Relaxed structures: In2Ga3As2Sb3

In In2Ga3As2Sb3, every Ga atom was replaced by B or Al. Each began in the structure of In2Ga3As2Sb3, and the atoms and the lattice relaxed within its symmetry.

In2Ga3As2Sb3 (R3m), relaxed in SG4 (VASP):
{"group": "R3m", "cell": {"a": 4.309, "c": 52.953}, "sites": [["As", "3a", 0, 0, 0.1494], ["As", "3a", 0, 0, 0.949], ["Ga", "3a", 0, 0, 0.1957], ["Ga", "3a", 0, 0, 0.4031], ["Ga", "3a", 0, 0, 0.8032], ["In", "3a", 0, 0, 0.599], ["In", "3a", 0, 0, 0.9984], ["Sb", "3a", 0, 0, 0.3534], ["Sb", "3a", 0, 0, 0.5458], ["Sb", "3a", 0, 0, 0.753]]}

In2Ga3As2Sb3 (R3m), relaxed in r2SCAN+SOC (our DFT code):
{"group": "R3m", "cell": {"a": 4.33, "c": 53.208}, "sites": [["As", "3a", 0, 0, 0.1495], ["As", "3a", 0, 0, 0.9491], ["Ga", "3a", 0, 0, 0.1958], ["Ga", "3a", 0, 0, 0.403], ["Ga", "3a", 0, 0, 0.803], ["In", "3a", 0, 0, 0.5991], ["In", "3a", 0, 0, 0.9985], ["Sb", "3a", 0, 0, 0.3533], ["Sb", "3a", 0, 0, 0.5458], ["Sb", "3a", 0, 0, 0.7529]]}

In2Ga3As2Sb3 (R3m), relaxed in LC-ωPBE (our DFT code):
{"group": "R3m", "cell": {"a": 4.233, "c": 52.231}, "sites": [["As", "3a", 0, 0, 0.0507], ["As", "3a", 0, 0, 0.8503], ["Ga", "3a", 0, 0, 0.1976], ["Ga", "3a", 0, 0, 0.5974], ["Ga", "3a", 0, 0, 0.804], ["In", "3a", 0, 0, 0.0013], ["In", "3a", 0, 0, 0.4007], ["Sb", "3a", 0, 0, 0.2474], ["Sb", "3a", 0, 0, 0.4538], ["Sb", "3a", 0, 0, 0.6469]]}

In2Ga3As2Sb3 (R3m), relaxed in LDA (CP2K):
{"group": "R3m", "cell": {"a": 4.282, "c": 52.567}, "sites": [["As", "3a", 0, 0, 0.1494], ["As", "3a", 0, 0, 0.9491], ["Ga", "3a", 0, 0, 0.1959], ["Ga", "3a", 0, 0, 0.4031], ["Ga", "3a", 0, 0, 0.803], ["In", "3a", 0, 0, 0.599], ["In", "3a", 0, 0, 0.9986], ["Sb", "3a", 0, 0, 0.3533], ["Sb", "3a", 0, 0, 0.5458], ["Sb", "3a", 0, 0, 0.7529]]}

In2B3As2Sb3 (R3m), unstable to distortion according to a learned potential, relaxed in PBEsol (our DFT code):
{"group": "R3m", "cell": {"a": 3.575, "c": 57.538}, "sites": [["As", "3a", 0, 0, 0.1491], ["As", "3a", 0, 0, 0.9424], ["B", "3a", 0, 0, 0.1849], ["B", "3a", 0, 0, 0.4177], ["B", "3a", 0, 0, 0.8046], ["In", "3a", 0, 0, 0.5812], ["In", "3a", 0, 0, 0.9944], ["Sb", "3a", 0, 0, 0.3786], ["Sb", "3a", 0, 0, 0.5322], ["Sb", "3a", 0, 0, 0.7649]]}

In2B3As2Sb3 (R3m), unstable to distortion according to a learned potential, relaxed in SG4 (VASP):
{"group": "R3m", "cell": {"a": 3.561, "c": 57.428}, "sites": [["As", "3a", 0, 0, 0.1489], ["As", "3a", 0, 0, 0.943], ["B", "3a", 0, 0, 0.1848], ["B", "3a", 0, 0, 0.4174], ["B", "3a", 0, 0, 0.8045], ["In", "3a", 0, 0, 0.5813], ["In", "3a", 0, 0, 0.9949], ["Sb", "3a", 0, 0, 0.3783], ["Sb", "3a", 0, 0, 0.5322], ["Sb", "3a", 0, 0, 0.7648]]}

In2B3As2Sb3 (R3m), unstable to distortion according to a learned potential, relaxed in r2SCAN+SOC (our DFT code):
{"group": "R3m", "cell": {"a": 3.614, "c": 58.28}, "sites": [["As", "3a", 0, 0, 0.0596], ["As", "3a", 0, 0, 0.8503], ["B", "3a", 0, 0, 0.1948], ["B", "3a", 0, 0, 0.5811], ["B", "3a", 0, 0, 0.8148], ["In", "3a", 0, 0, 0.0083], ["In", "3a", 0, 0, 0.4193], ["Sb", "3a", 0, 0, 0.2341], ["Sb", "3a", 0, 0, 0.4678], ["Sb", "3a", 0, 0, 0.6198]]}

In2B3As2Sb3 (R3m), unstable to distortion according to a learned potential, relaxed in HSE06 (our DFT code):
{"group": "R3m", "cell": {"a": 3.595, "c": 58.062}, "sites": [["As", "3a", 0, 0, 0.0592], ["As", "3a", 0, 0, 0.8506], ["B", "3a", 0, 0, 0.1951], ["B", "3a", 0, 0, 0.5814], ["B", "3a", 0, 0, 0.8151], ["In", "3a", 0, 0, 0.0064], ["In", "3a", 0, 0, 0.4195], ["Sb", "3a", 0, 0, 0.2344], ["Sb", "3a", 0, 0, 0.4681], ["Sb", "3a", 0, 0, 0.6201]]}

In2B3As2Sb3 (R3m), unstable to distortion according to a learned potential, relaxed in LDA (CP2K):
{"group": "R3m", "cell": {"a": 3.555, "c": 57.112}, "sites": [["As", "3a", 0, 0, 0.0577], ["As", "3a", 0, 0, 0.8508], ["B", "3a", 0, 0, 0.1954], ["B", "3a", 0, 0, 0.5821], ["B", "3a", 0, 0, 0.8149], ["In", "3a", 0, 0, 0.0059], ["In", "3a", 0, 0, 0.4189], ["Sb", "3a", 0, 0, 0.235], ["Sb", "3a", 0, 0, 0.4679], ["Sb", "3a", 0, 0, 0.6214]]}

In2Al3As2Sb3 (R3m), relaxed in SG4 (VASP):
{"group": "R3m", "cell": {"a": 4.321, "c": 53.066}, "sites": [["Al", "3a", 0, 0, 0.1957], ["Al", "3a", 0, 0, 0.4029], ["Al", "3a", 0, 0, 0.8035], ["As", "3a", 0, 0, 0.1493], ["As", "3a", 0, 0, 0.9489], ["In", "3a", 0, 0, 0.5992], ["In", "3a", 0, 0, 0.9982], ["Sb", "3a", 0, 0, 0.353], ["Sb", "3a", 0, 0, 0.5461], ["Sb", "3a", 0, 0, 0.7532]]}

In2Al3As2Sb3 (R3m), relaxed in r2SCAN+SOC (our DFT code):
{"group": "R3m", "cell": {"a": 4.34, "c": 53.316}, "sites": [["Al", "3a", 0, 0, 0.1959], ["Al", "3a", 0, 0, 0.4028], ["Al", "3a", 0, 0, 0.8032], ["As", "3a", 0, 0, 0.1495], ["As", "3a", 0, 0, 0.9491], ["In", "3a", 0, 0, 0.5993], ["In", "3a", 0, 0, 0.9984], ["Sb", "3a", 0, 0, 0.3529], ["Sb", "3a", 0, 0, 0.5461], ["Sb", "3a", 0, 0, 0.753]]}

In2Al3As2Sb3 (R3m), relaxed in HSE06 (our DFT code):
{"group": "R3m", "cell": {"a": 4.338, "c": 53.256}, "sites": [["Al", "3a", 0, 0, 0.197], ["Al", "3a", 0, 0, 0.5973], ["Al", "3a", 0, 0, 0.8041], ["As", "3a", 0, 0, 0.0509], ["As", "3a", 0, 0, 0.8505], ["In", "3a", 0, 0, 0.0015], ["In", "3a", 0, 0, 0.4007], ["Sb", "3a", 0, 0, 0.2471], ["Sb", "3a", 0, 0, 0.4538], ["Sb", "3a", 0, 0, 0.6471]]}

In2Al3As2Sb3 (R3m), relaxed in LC-ωPBE (our DFT code):
{"group": "R3m", "cell": {"a": 4.263, "c": 52.494}, "sites": [["Al", "3a", 0, 0, 0.1962], ["Al", "3a", 0, 0, 0.4023], ["Al", "3a", 0, 0, 0.803], ["As", "3a", 0, 0, 0.1496], ["As", "3a", 0, 0, 0.9491], ["In", "3a", 0, 0, 0.5995], ["In", "3a", 0, 0, 0.9983], ["Sb", "3a", 0, 0, 0.3524], ["Sb", "3a", 0, 0, 0.5467], ["Sb", "3a", 0, 0, 0.7528]]}

In2Al3As2Sb3 (R3m), relaxed in LDA (CP2K):
{"group": "R3m", "cell": {"a": 4.293, "c": 52.674}, "sites": [["Al", "3a", 0, 0, 0.1969], ["Al", "3a", 0, 0, 0.5972], ["Al", "3a", 0, 0, 0.804], ["As", "3a", 0, 0, 0.051], ["As", "3a", 0, 0, 0.8506], ["In", "3a", 0, 0, 0.0016], ["In", "3a", 0, 0, 0.4008], ["Sb", "3a", 0, 0, 0.2471], ["Sb", "3a", 0, 0, 0.4539], ["Sb", "3a", 0, 0, 0.6471]]}

In2Al3As2Sb3 (R3m), held on the lattice of In2Ga3As2Sb3, relaxed in r2SCAN (our DFT code):
{"group": "R3m", "cell": {"a": 4.331, "c": 53.211}, "sites": [["Al", "3a", 0, 0, 0.1969], ["Al", "3a", 0, 0, 0.5973], ["Al", "3a", 0, 0, 0.8041], ["As", "3a", 0, 0, 0.0509], ["As", "3a", 0, 0, 0.8505], ["In", "3a", 0, 0, 0.0016], ["In", "3a", 0, 0, 0.4007], ["Sb", "3a", 0, 0, 0.247], ["Sb", "3a", 0, 0, 0.4539], ["Sb", "3a", 0, 0, 0.6471]]}

In2Al3As2Sb3 (R3m), held on the lattice of In2Ga3As2Sb3, relaxed in PBEsol (our DFT code):
{"group": "R3m", "cell": {"a": 4.315, "c": 52.995}, "sites": [["Al", "3a", 0, 0, 0.1967], ["Al", "3a", 0, 0, 0.5972], ["Al", "3a", 0, 0, 0.8041], ["As", "3a", 0, 0, 0.051], ["As", "3a", 0, 0, 0.8506], ["In", "3a", 0, 0, 0.0017], ["In", "3a", 0, 0, 0.4008], ["Sb", "3a", 0, 0, 0.2469], ["Sb", "3a", 0, 0, 0.4538], ["Sb", "3a", 0, 0, 0.6471]]}

In2Al3As2Sb3 (R3m), held on the lattice of In2Ga3As2Sb3, relaxed in SG4 (VASP):
{"group": "R3m", "cell": {"a": 4.309, "c": 52.952}, "sites": [["Al", "3a", 0, 0, 0.1965], ["Al", "3a", 0, 0, 0.5971], ["Al", "3a", 0, 0, 0.8043], ["As", "3a", 0, 0, 0.0511], ["As", "3a", 0, 0, 0.8508], ["In", "3a", 0, 0, 0.0018], ["In", "3a", 0, 0, 0.4008], ["Sb", "3a", 0, 0, 0.2468], ["Sb", "3a", 0, 0, 0.4539], ["Sb", "3a", 0, 0, 0.647]]}

In2Al3As2Sb3 (R3m), held on the lattice of In2Ga3As2Sb3, relaxed in r2SCAN+SOC (our DFT code):
{"group": "R3m", "cell": {"a": 4.33, "c": 53.208}, "sites": [["Al", "3a", 0, 0, 0.1968], ["Al", "3a", 0, 0, 0.5972], ["Al", "3a", 0, 0, 0.8041], ["As", "3a", 0, 0, 0.0509], ["As", "3a", 0, 0, 0.8505], ["In", "3a", 0, 0, 0.0017], ["In", "3a", 0, 0, 0.4007], ["Sb", "3a", 0, 0, 0.247], ["Sb", "3a", 0, 0, 0.4539], ["Sb", "3a", 0, 0, 0.647]]}

In2Al3As2Sb3 (R3m), held on the lattice of In2Ga3As2Sb3, relaxed in HSE06 (our DFT code):
{"group": "R3m", "cell": {"a": 4.334, "c": 53.231}, "sites": [["Al", "3a", 0, 0, 0.197], ["Al", "3a", 0, 0, 0.5973], ["Al", "3a", 0, 0, 0.8041], ["As", "3a", 0, 0, 0.0509], ["As", "3a", 0, 0, 0.8505], ["In", "3a", 0, 0, 0.0015], ["In", "3a", 0, 0, 0.4007], ["Sb", "3a", 0, 0, 0.2471], ["Sb", "3a", 0, 0, 0.4538], ["Sb", "3a", 0, 0, 0.6471]]}

In2Al3As2Sb3 (R3m), held on the lattice of In2Ga3As2Sb3, relaxed in LDA (CP2K):
{"group": "R3m", "cell": {"a": 4.282, "c": 52.562}, "sites": [["Al", "3a", 0, 0, 0.1959], ["Al", "3a", 0, 0, 0.4028], ["Al", "3a", 0, 0, 0.8032], ["As", "3a", 0, 0, 0.1494], ["As", "3a", 0, 0, 0.949], ["In", "3a", 0, 0, 0.5992], ["In", "3a", 0, 0, 0.9984], ["Sb", "3a", 0, 0, 0.353], ["Sb", "3a", 0, 0, 0.5461], ["Sb", "3a", 0, 0, 0.753]]}
